Monoclinic Ag2CrO2F from first principles

The starting structure is that of Li2MnO2F (P-1), with Mn replaced by Cr, and Li replaced by Ag.

Method
VASP relaxed the atoms and the lattice in PBE+U, with PBE PAW potentials (O, F, Cr_pv, Ag), a 520 eV cutoff, Gaussian smearing of 0.05 eV, U = 3.7 eV on Cr d and 9×9×9 k-points along the computed cell's own vectors. r2SCAN was run once at that geometry, with no U, from the same starting spins. Its potential for Cr has the 3p shell in the core. The spins are collinear and spin–orbit coupling is left out, so no moment has an orbital part. An atom's moment is the part within a sphere round it, so the atoms' moments needn't add up to the cell's. In a test, such moments on V to Ni lay typically 0.2 to 0.4 μB from measured ordered moments. In a test, a search of spin orders like the one below ended with antiparallel spins for three in four known antiferromagnets, and with parallel ones for seven in eight ferromagnets.

Computing times, on virtual CPUs of a shared Intel Xeon server
Method | k-points | Work | Runs | Total CPU time
PBE+U (VASP) | 9×9×9 | 1 cell of 12 atoms, relaxed | 7 | 13 h
r2SCAN (VASP) | 9×9×9 | 1 cell of 12 atoms, fixed geometry | 1 | 22 h
A total includes any relaxation, mostly from another method's geometry, and further runs for band edges, spin states, other properties or references, whose cells and meshes can differ.

The atoms moved far, or the cell changed much in shape, as it relaxed. So its bonds may not be those of the starting structure. The relaxed crystal lies within 0.1 Å of the higher symmetry P-3m1. In a test of crystals so near a higher symmetry, about one in twenty had stopped over 1 meV per atom short of its minimum. The PBE+U formation energy is against the pure elements, each relaxed by the same method but with no U on Cr. It includes the fitted corrections of Wang et al. (2021) that the Materials Project uses: −0.687 eV for each O, −0.462 eV for each F and −1.999 eV for each Cr. In a test on known compounds, such values lay typically 0.05 eV per atom from measured enthalpies, and over 0.18 in one case of ten. It doesn't show whether the crystal is stable against other compounds.

Structure
The crystal is monoclinic, C2/m (No. 12), with a = 5.334 Å, b = 3.079 Å, c = 19.964 Å, β = 90.3°. These and the sites are of the conventional cell, and the computed one has 12 atoms.

Element | Site | Position | Spin moment in PBE+U (μB) | Spin moment in r2SCAN (μB)
O | 4i | 0.4980, 0, 0.3946 | −0.05 | −0.02
O | 4i | 0.1627, 0, 0.2951 | −0.05 | −0.03
F | 4i | 0.1676, 0, 0.0852 | 0.00 | 0.00
Cr | 4i | 0.1697, 0, 0.6552 | 2.98 | 2.92
Ag | 2b | 0, 1/2, 0 | 0.00 | 0.00
Ag | 2d | 0, 1/2, 1/2 | 0.02 | 0.02
Ag | 4i | 0.1634, 0, 0.1897 | 0.01 | 0.01

Results
Property | Method and value
Net spin moment of the 12-atom cell | PBE+U gives 6.00 μB, r2SCAN gives 6.00 μB
Formation energy | PBE+U gives −1.510 eV/atom
Volume | PBE+U gives 13.66 Å³ per atom

In PBE+U the state given has parallel spins, and a gap at the computed k-points. Its spins started with sizes of 4 μB on Cr. The crystal was first relaxed from a start with parallel spins, and two other patterns of signs were then tried at that geometry. The first state is the one given. The nearest other had antiparallel spins that cancel, and lay within 1 meV per atom of Cr of it, above or below. So small a difference leaves the true order open. The relaxation kept the symmetry of the atoms and their starting spins. Any distortions of under 0.02 Å were then averaged out. The crystal started in the space group P-1 and ended in C2/m.